Relaxed structures: Cd6Se5Te

In Cd6Se5Te, one Cd atom in 18 (site 3 of 6) was replaced by Ga or In. All runs used one cell of 36 atoms, in which the atoms and the lattice relaxed.

Cd6Se5Te (P3m1), relaxed in r2SCAN+D3(BJ)-ATM:
{"group": "P3m1", "cell": {"a": 4.37, "c": 21.399}, "sites": [["Cd", "1a", 0, 0, 0.1686], ["Cd", "1a", 0, 0, 0.4947], ["Cd", "1a", 0, 0, 0.8421], ["Cd", "1b", "1/3", "2/3", 0.0055], ["Cd", "1b", "1/3", "2/3", 0.3316], ["Cd", "1b", "1/3", "2/3", 0.6571], ["Se", "1a", 0, 0, 0.0447], ["Se", "1a", 0, 0, 0.3707], ["Se", "1b", "1/3", "2/3", 0.2077], ["Se", "1b", "1/3", "2/3", 0.5338], ["Se", "1b", "1/3", "2/3", 0.8816], ["Te", "1a", 0, 0, 0.7102]]}

Ga substituting for Cd (site 3 of 6) in Cd6Se5Te (P3m1), 1 in 18, spin-polarized, relaxed in r2SCAN:
{"group": "P31m", "cell": {"a": 7.608, "c": 21.421}, "sites": [["Cd", "1a", 0, 0, 0.1677], ["Cd", "1a", 0, 0, 0.8446], ["Cd", "2b", "1/3", "2/3", 0.1697], ["Cd", "2b", "1/3", "2/3", 0.4949], ["Cd", "2b", "1/3", "2/3", 0.8409], ["Cd", "3c", 0, 0.3293, 0.6564], ["Cd", "3c", 0, 0.3329, 0.3326], ["Cd", "3c", 0, 0.3348, 0.0057], ["Ga", "1a", 0, 0, 0.4948], ["Se", "1a", 0, 0, 0.0437], ["Se", "1a", 0, 0, 0.3766], ["Se", "2b", "1/3", "2/3", 0.0454], ["Se", "2b", "1/3", "2/3", 0.3711], ["Se", "3c", 0, 0.3207, 0.5314], ["Se", "3c", 0, 0.3317, 0.2088], ["Se", "3c", 0, 0.3351, 0.881], ["Te", "1a", 0, 0, 0.7114], ["Te", "2b", "1/3", "2/3", 0.7074]]}

Ga substituting for Cd (site 3 of 6) in Cd6Se5Te (P3m1), 1 in 18, spin-polarized, relaxed in PBE:
{"group": "P31m", "cell": {"a": 7.684, "c": 21.66}, "sites": [["Cd", "1a", 0, 0, 0.1676], ["Cd", "1a", 0, 0, 0.8445], ["Cd", "2b", "1/3", "2/3", 0.1695], ["Cd", "2b", "1/3", "2/3", 0.4951], ["Cd", "2b", "1/3", "2/3", 0.8406], ["Cd", "3c", 0, 0.3287, 0.6568], ["Cd", "3c", 0, 0.3335, 0.3324], ["Cd", "3c", 0, 0.3347, 0.0055], ["Ga", "1a", 0, 0, 0.4946], ["Se", "1a", 0, 0, 0.0438], ["Se", "1a", 0, 0, 0.3767], ["Se", "2b", "1/3", "2/3", 0.0453], ["Se", "2b", "1/3", "2/3", 0.3713], ["Se", "3c", 0, 0.3183, 0.5317], ["Se", "3c", 0, 0.3318, 0.2088], ["Se", "3c", 0, 0.3351, 0.8809], ["Te", "1a", 0, 0, 0.7115], ["Te", "2b", "1/3", "2/3", 0.7072]]}

In substituting for Cd (site 3 of 6) in Cd6Se5Te (P3m1), 1 in 18, spin-polarized, relaxed in r2SCAN:
{"group": "P31m", "cell": {"a": 7.637, "c": 21.516}, "sites": [["Cd", "1a", 0, 0, 0.1682], ["Cd", "1a", 0, 0, 0.8426], ["Cd", "2b", "1/3", "2/3", 0.1677], ["Cd", "2b", "1/3", "2/3", 0.4933], ["Cd", "2b", "1/3", "2/3", 0.8439], ["Cd", "3c", 0, 0.3329, 0.0058], ["Cd", "3c", 0, 0.335, 0.6591], ["Cd", "3c", 0, 0.3356, 0.3301], ["In", "1a", 0, 0, 0.4959], ["Se", "1a", 0, 0, 0.0445], ["Se", "1a", 0, 0, 0.3693], ["Se", "2b", "1/3", "2/3", 0.044], ["Se", "2b", "1/3", "2/3", 0.37], ["Se", "3c", 0, 0.3327, 0.8816], ["Se", "3c", 0, 0.3336, 0.2068], ["Se", "3c", 0, 0.3408, 0.5348], ["Te", "1a", 0, 0, 0.7096], ["Te", "2b", "1/3", "2/3", 0.7112]]}

In substituting for Cd (site 3 of 6) in Cd6Se5Te (P3m1), 1 in 18, spin-polarized, relaxed in PBE:
{"group": "P31m", "cell": {"a": 7.71, "c": 21.756}, "sites": [["Cd", "1a", 0, 0, 0.1681], ["Cd", "1a", 0, 0, 0.8426], ["Cd", "2b", "1/3", "2/3", 0.1675], ["Cd", "2b", "1/3", "2/3", 0.4935], ["Cd", "2b", "1/3", "2/3", 0.8434], ["Cd", "3c", 0, 0.3329, 0.0056], ["Cd", "3c", 0, 0.3345, 0.6595], ["Cd", "3c", 0, 0.336, 0.33], ["In", "1a", 0, 0, 0.4954], ["Se", "1a", 0, 0, 0.0445], ["Se", "1a", 0, 0, 0.3691], ["Se", "2b", "1/3", "2/3", 0.044], ["Se", "2b", "1/3", "2/3", 0.3703], ["Se", "3c", 0, 0.3329, 0.8815], ["Se", "3c", 0, 0.3336, 0.2069], ["Se", "3c", 0, 0.3398, 0.5352], ["Te", "1a", 0, 0, 0.7098], ["Te", "2b", "1/3", "2/3", 0.7109]]}

In substituting for Cd (site 3 of 6) in Cd6Se5Te (P3m1), 1 in 18, spin-polarized, relaxed in r2SCAN+D3(BJ)-ATM:
{"group": "P31m", "cell": {"a": 7.602, "c": 21.424}, "sites": [["Cd", "1a", 0, 0, 0.1682], ["Cd", "1a", 0, 0, 0.8425], ["Cd", "2b", "1/3", "2/3", 0.1677], ["Cd", "2b", "1/3", "2/3", 0.4932], ["Cd", "2b", "1/3", "2/3", 0.8439], ["Cd", "3c", 0, 0.3329, 0.0058], ["Cd", "3c", 0, 0.3351, 0.659], ["Cd", "3c", 0, 0.3354, 0.3302], ["In", "1a", 0, 0, 0.496], ["Se", "1a", 0, 0, 0.0444], ["Se", "1a", 0, 0, 0.3695], ["Se", "2b", "1/3", "2/3", 0.044], ["Se", "2b", "1/3", "2/3", 0.3699], ["Se", "3c", 0, 0.3326, 0.8816], ["Se", "3c", 0, 0.3335, 0.2068], ["Se", "3c", 0, 0.3407, 0.5347], ["Te", "1a", 0, 0, 0.7097], ["Te", "2b", "1/3", "2/3", 0.7113]]}
